Relaxed structures: Cs2RbRhCl6

Shear strain was applied to Cs2RbRhCl6 between [110] and [001]. The strain is the decrease of the right angle between them, in hundredths of a radian. Indices refer to the conventional cell of the ordered crystal (Fm-3m). Only the atoms relaxed in the strained cells.

Cs2RbRhCl6 (Fm-3m), relaxed in LDA (VASP):
{"group": "Fm-3m", "cell": {"a": 10.467}, "sites": [["Cl", "24e", 0, 0, 0.2803], ["Cs", "8c", 0.25, 0.25, 0.25], ["Rb", "4a", 0, 0, 0], ["Rh", "4b", 0, 0, 0.5]]}

Cs2RbRhCl6 (Fm-3m), relaxed in WC (SIESTA):
{"group": "Fm-3m", "cell": {"a": 10.621}, "sites": [["Cl", "24e", 0, 0, 0.2806], ["Cs", "8c", 0.25, 0.25, 0.25], ["Rb", "4a", 0, 0, 0], ["Rh", "4b", 0, 0, 0.5]]}

Cs2RbRhCl6 (Fm-3m), +1.5% shear strain between [110] and [001], relaxed in r2SCAN (our DFT code):
{"group": "C2/m", "cell": {"a": 13.179, "b": 7.663, "c": 7.663, "beta": 124.69}, "sites": [["Cl", "4i", 0.217, 0.5, 0.715], ["Cl", "8j", 0.001, 0.283, 0.2841], ["Cs", "4i", 0.2498, 0, 0.748], ["Rb", "2a", 0, 0, 0], ["Rh", "2d", 0, 0.5, 0.5]]}

Cs2RbRhCl6 (Fm-3m), +1.5% shear strain between [110] and [001], relaxed in PBEsol (our DFT code):
{"group": "C2/m", "cell": {"a": 13.011, "b": 7.566, "c": 7.566, "beta": 124.69}, "sites": [["Cl", "4i", 0.2172, 0.5, 0.7151], ["Cl", "8j", 0.001, 0.2828, 0.2839], ["Cs", "4i", 0.2498, 0, 0.7473], ["Rb", "2a", 0, 0, 0], ["Rh", "2d", 0, 0.5, 0.5]]}

Cs2RbRhCl6 (Fm-3m), +1.5% shear strain between [110] and [001], relaxed in WC (SIESTA):
{"group": "C2/m", "cell": {"a": 12.919, "b": 7.512, "c": 7.512, "beta": 124.69}, "sites": [["Cl", "4i", 0.2194, 0.5, 0.7171], ["Cl", "8j", 0.0011, 0.2806, 0.2817], ["Cs", "4i", 0.2499, 0, 0.7474], ["Rb", "2a", 0, 0, 0], ["Rh", "2d", 0, 0.5, 0.5]]}

Cs2RbRhCl6 (Fm-3m), +3% shear strain between [110] and [001], relaxed in r2SCAN (our DFT code):
{"group": "C2/m", "cell": {"a": 13.085, "b": 7.663, "c": 7.664, "beta": 124.11}, "sites": [["Cl", "4i", 0.217, 0.5, 0.7133], ["Cl", "8j", 0.0021, 0.283, 0.2852], ["Cs", "4i", 0.2493, 0, 0.7457], ["Rb", "2a", 0, 0, 0], ["Rh", "2d", 0, 0.5, 0.5]]}

Cs2RbRhCl6 (Fm-3m), +3% shear strain between [110] and [001], relaxed in PBEsol (our DFT code):
{"group": "C2/m", "cell": {"a": 12.919, "b": 7.566, "c": 7.566, "beta": 124.11}, "sites": [["Cl", "4i", 0.2172, 0.5, 0.7133], ["Cl", "8j", 0.0021, 0.2827, 0.285], ["Cs", "4i", 0.2491, 0, 0.7434], ["Rb", "2a", 0, 0, 0], ["Rh", "2d", 0, 0.5, 0.5]]}

Cs2RbRhCl6 (Fm-3m), +3% shear strain between [110] and [001], relaxed in WC (SIESTA):
{"group": "C2/m", "cell": {"a": 12.827, "b": 7.512, "c": 7.513, "beta": 124.11}, "sites": [["Cl", "4i", 0.2195, 0.5, 0.7155], ["Cl", "8j", 0.0026, 0.2804, 0.2833], ["Cs", "4i", 0.2492, 0, 0.7437], ["Rb", "2a", 0, 0, 0], ["Rh", "2d", 0, 0.5, 0.5]]}

Cs2RbRhCl6 (Fm-3m), +4.5% shear strain between [110] and [001], relaxed in r2SCAN (our DFT code):
{"group": "C2/m", "cell": {"a": 12.992, "b": 7.663, "c": 7.665, "beta": 123.54}, "sites": [["Cl", "4i", 0.217, 0.5, 0.712], ["Cl", "8j", 0.0034, 0.2829, 0.2865], ["Cs", "4i", 0.2484, 0, 0.743], ["Rb", "2a", 0, 0, 0], ["Rh", "2d", 0, 0.5, 0.5]]}

Cs2RbRhCl6 (Fm-3m), +4.5% shear strain between [110] and [001], relaxed in PBEsol (our DFT code):
{"group": "C2/m", "cell": {"a": 12.826, "b": 7.566, "c": 7.567, "beta": 123.54}, "sites": [["Cl", "4i", 0.2173, 0.5, 0.7118], ["Cl", "8j", 0.0034, 0.2826, 0.2863], ["Cs", "4i", 0.248, 0, 0.7394], ["Rb", "2a", 0, 0, 0], ["Rh", "2d", 0, 0.5, 0.5]]}

Cs2RbRhCl6 (Fm-3m), +4.5% shear strain between [110] and [001], relaxed in LDA (VASP):
{"group": "C2/m", "cell": {"a": 12.548, "b": 7.401, "c": 7.403, "beta": 123.54}, "sites": [["Cl", "4i", 0.2197, 0.5, 0.7154], ["Cl", "8j", 0.0037, 0.2801, 0.2841], ["Cs", "4i", 0.2484, 0, 0.7437], ["Rb", "2a", 0, 0, 0], ["Rh", "2d", 0, 0.5, 0.5]]}

Cs2RbRhCl6 (Fm-3m), +4.5% shear strain between [110] and [001], relaxed in WC (SIESTA):
{"group": "C2/m", "cell": {"a": 12.735, "b": 7.512, "c": 7.514, "beta": 123.54}, "sites": [["Cl", "4i", 0.2194, 0.5, 0.7155], ["Cl", "8j", 0.0049, 0.2802, 0.2857], ["Cs", "4i", 0.2478, 0, 0.7392], ["Rb", "2a", 0, 0, 0], ["Rh", "2d", 0, 0.5, 0.5]]}
